Relaxed structures: Hf2Zn2Ga

Films of Hf2Zn2Ga with (100) faces were cut to different thicknesses. Each has the bulk's composition, and bare surfaces. Indices refer to the conventional cell of the ordered crystal (P4/mbm). The in-plane lattice was held at the bulk's, and all atoms relaxed.

Hf2Zn2Ga (P4/mbm), relaxed in PBEsol (GPAW):
{"group": "P4/mbm", "cell": {"a": 6.439, "c": 4.114}, "sites": [["Ga", "2b", 0, 0, 0.5], ["Hf", "4g", 0.1685, 0.6685, 0], ["Zn", "4h", 0.1316, 0.3684, 0.5]]}

The (100) surface of Hf2Zn2Ga (P4/mbm), 6.4 Å film, relaxed in r2SCAN (VASP):
10
Lattice="6.4402 0 0 0 4.1513 0 0 0 18.3743" pbc="T T F"
Zn 2.41 2.076 6.527
Hf 4.604 0 6.817
Ga 6.385 2.076 7.507
Hf 1.963 0 8.522
Zn 3.958 2.076 8.471
Hf 5.183 0 9.852
Zn 0.738 2.076 9.903
Ga 3.165 2.076 10.868
Hf 1.384 0 11.557
Zn 5.63 2.076 11.847

The (100) surface of Hf2Zn2Ga (P4/mbm), 6.4 Å film, relaxed in PBEsol (GPAW):
10
Lattice="6.4388 0 0 0 4.1138 0 0 0 18.3743" pbc="T T F"
Zn 2.406 2.057 6.533
Hf 4.59 0 6.824
Ga 6.396 2.057 7.51
Hf 1.969 0 8.537
Zn 3.956 2.057 8.467
Hf 5.188 0 9.838
Zn 0.736 2.057 9.907
Ga 3.176 2.057 10.864
Hf 1.371 0 11.55
Zn 5.625 2.057 11.841

The (100) surface of Hf2Zn2Ga (P4/mbm), 9.6 Å film, relaxed in r2SCAN (VASP):
15
Lattice="6.4402 0 0 0 4.1513 0 0 0 21.5859" pbc="T T F"
Zn 2.454 2.076 6.454
Hf 4.645 0 6.768
Ga 6.429 2.076 7.53
Hf 1.983 0 8.43
Zn 3.981 2.076 8.412
Hf 5.232 0 9.763
Zn 0.846 2.076 9.921
Ga 3.22 2.076 10.793
Zn 5.594 2.076 11.665
Hf 1.209 0 11.823
Hf 4.457 0 13.156
Zn 2.459 2.076 13.174
Ga 0.011 2.076 14.056
Hf 1.796 0 14.818
Zn 3.986 2.076 15.132

The (100) surface of Hf2Zn2Ga (P4/mbm), 9.6 Å film, relaxed in PBEsol (GPAW):
15
Lattice="6.4388 0 0 0 4.1138 0 0 0 21.5859" pbc="T T F"
Zn 2.454 2.057 6.463
Hf 4.636 0 6.775
Ga 6.438 2.057 7.535
Hf 1.995 0 8.448
Zn 3.981 2.057 8.414
Hf 5.235 0 9.761
Zn 0.844 2.057 9.925
Ga 3.219 2.057 10.793
Zn 5.595 2.057 11.66
Hf 1.204 0 11.825
Hf 4.444 0 13.138
Zn 2.458 2.057 13.172
Ga 0.001 2.057 14.051
Hf 1.803 0 14.811
Zn 3.985 2.057 15.123

The (100) surface of Hf2Zn2Ga (P4/mbm), 12.8 Å film, relaxed in r2SCAN (VASP):
20
Lattice="6.4402 0 0 0 4.1513 0 0 0 24.7975" pbc="T T F"
Zn 2.426 2.076 6.41
Hf 4.597 0 6.728
Ga 6.396 2.076 7.496
Hf 1.949 0 8.375
Zn 3.941 2.076 8.389
Hf 5.235 0 9.72
Zn 0.859 2.076 9.869
Ga 3.213 2.076 10.817
Zn 5.623 2.076 11.612
Hf 1.18 0 11.794
Hf 4.401 0 13.003
Zn 2.403 2.076 13.185
Ga 6.433 2.076 13.981
Zn 4.079 2.076 14.929
Hf 2.015 0 15.077
Hf 5.169 0 16.422
Zn 0.721 2.076 16.409
Ga 3.176 2.076 17.301
Hf 1.377 0 18.07
Zn 5.647 2.076 18.388

The (100) surface of Hf2Zn2Ga (P4/mbm), 12.8 Å film, relaxed in PBEsol (GPAW):
20
Lattice="6.4388 0 0 0 4.1138 0 0 0 24.7975" pbc="T T F"
Zn 2.421 2.057 6.432
Hf 4.59 0 6.738
Ga 6.409 2.057 7.509
Hf 1.97 0 8.413
Zn 3.948 2.057 8.396
Hf 5.239 0 9.718
Zn 0.851 2.057 9.882
Ga 3.205 2.057 10.813
Zn 5.616 2.057 11.611
Hf 1.165 0 11.807
Hf 4.384 0 12.99
Zn 2.397 2.057 13.186
Ga 6.424 2.057 13.985
Zn 4.07 2.057 14.916
Hf 2.02 0 15.079
Hf 5.19 0 16.384
Zn 0.728 2.057 16.402
Ga 3.189 2.057 17.288
Hf 1.371 0 18.06
Zn 5.64 2.057 18.366
